Relaxed structures: Mn3Co4Ge

In Mn3Co4Ge, every Ge atom was replaced by Si, Ga, Sn or Pb. Each began in the structure of Mn3Co4Ge, and the atoms and the lattice relaxed within its symmetry.

Mn3Co4Ge (P4/mmm), spin-polarized, relaxed in PBEsol (VASP):
{"group": "P4/mmm", "cell": {"a": 5.6, "c": 2.87}, "sites": [["Co", "4k", 0.2499, 0.2499, 0.5], ["Ge", "1c", 0.5, 0.5, 0], ["Mn", "1a", 0, 0, 0], ["Mn", "2f", 0, 0.5, 0]]}

Mn3Co4Ge (P4/mmm), spin-polarized, relaxed in SOGGA (VASP):
{"group": "P4/mmm", "cell": {"a": 5.586, "c": 2.861}, "sites": [["Co", "4k", 0.2499, 0.2499, 0.5], ["Ge", "1c", 0.5, 0.5, 0], ["Mn", "1a", 0, 0, 0], ["Mn", "2f", 0, 0.5, 0]]}

Mn3Co4Si (P4/mmm), spin-polarized, relaxed in PBEsol (VASP):
{"group": "P4/mmm", "cell": {"a": 5.568, "c": 2.826}, "sites": [["Co", "4k", 0.2555, 0.2555, 0.5], ["Mn", "1a", 0, 0, 0], ["Mn", "2f", 0, 0.5, 0], ["Si", "1c", 0.5, 0.5, 0]]}

Mn3Co4Si (P4/mmm), spin-polarized, relaxed in SOGGA (VASP):
{"group": "P4/mmm", "cell": {"a": 5.555, "c": 2.818}, "sites": [["Co", "4k", 0.2554, 0.2554, 0.5], ["Mn", "1a", 0, 0, 0], ["Mn", "2f", 0, 0.5, 0], ["Si", "1c", 0.5, 0.5, 0]]}

Mn3Co4Ga (P4/mmm), spin-polarized, relaxed in r2SCAN (VASP):
{"group": "P4/mmm", "cell": {"a": 5.678, "c": 2.864}, "sites": [["Co", "4k", 0.2488, 0.2488, 0.5], ["Ga", "1c", 0.5, 0.5, 0], ["Mn", "1a", 0, 0, 0], ["Mn", "2f", 0, 0.5, 0]]}

Mn3Co4Ga (P4/mmm), spin-polarized, relaxed in SOGGA (VASP):
{"group": "P4/mmm", "cell": {"a": 5.587, "c": 2.835}, "sites": [["Co", "4k", 0.2452, 0.2452, 0.5], ["Ga", "1c", 0.5, 0.5, 0], ["Mn", "1a", 0, 0, 0], ["Mn", "2f", 0, 0.5, 0]]}

Mn3Co4Sn (P4/mmm), spin-polarized, relaxed in PBEsol (VASP):
{"group": "P4/mmm", "cell": {"a": 5.721, "c": 2.935}, "sites": [["Co", "4k", 0.2374, 0.2374, 0.5], ["Mn", "1a", 0, 0, 0], ["Mn", "2f", 0, 0.5, 0], ["Sn", "1c", 0.5, 0.5, 0]]}

Mn3Co4Sn (P4/mmm), spin-polarized, relaxed in SOGGA (VASP):
{"group": "P4/mmm", "cell": {"a": 5.707, "c": 2.927}, "sites": [["Co", "4k", 0.2375, 0.2375, 0.5], ["Mn", "1a", 0, 0, 0], ["Mn", "2f", 0, 0.5, 0], ["Sn", "1c", 0.5, 0.5, 0]]}

Mn3Co4Pb (P4/mmm), spin-polarized, relaxed in PBEsol (VASP):
{"group": "P4/mmm", "cell": {"a": 5.778, "c": 2.967}, "sites": [["Co", "4k", 0.2317, 0.2317, 0.5], ["Mn", "1a", 0, 0, 0], ["Mn", "2f", 0, 0.5, 0], ["Pb", "1c", 0.5, 0.5, 0]]}

Mn3Co4Pb (P4/mmm), spin-polarized, relaxed in SOGGA (VASP):
{"group": "P4/mmm", "cell": {"a": 5.761, "c": 2.958}, "sites": [["Co", "4k", 0.2322, 0.2322, 0.5], ["Mn", "1a", 0, 0, 0], ["Mn", "2f", 0, 0.5, 0], ["Pb", "1c", 0.5, 0.5, 0]]}

Mn3Co4Pb (P4/mmm), held on the lattice of Mn3Co4Ge, spin-polarized, relaxed in r2SCAN (VASP):
{"group": "P4/mmm", "cell": {"a": 5.673, "c": 2.883}, "sites": [["Co", "4k", 0.2343, 0.2343, 0.5], ["Mn", "1a", 0, 0, 0], ["Mn", "2f", 0, 0.5, 0], ["Pb", "1c", 0.5, 0.5, 0]]}

Mn3Co4Pb (P4/mmm), held on the lattice of Mn3Co4Ge, spin-polarized, relaxed in PBEsol (VASP):
{"group": "P4/mmm", "cell": {"a": 5.599, "c": 2.87}, "sites": [["Co", "4k", 0.233, 0.233, 0.5], ["Mn", "1a", 0, 0, 0], ["Mn", "2f", 0, 0.5, 0], ["Pb", "1c", 0.5, 0.5, 0]]}

Mn3Co4Pb (P4/mmm), held on the lattice of Mn3Co4Ge, spin-polarized, relaxed in SOGGA (VASP):
{"group": "P4/mmm", "cell": {"a": 5.587, "c": 2.861}, "sites": [["Co", "4k", 0.2333, 0.2333, 0.5], ["Mn", "1a", 0, 0, 0], ["Mn", "2f", 0, 0.5, 0], ["Pb", "1c", 0.5, 0.5, 0]]}
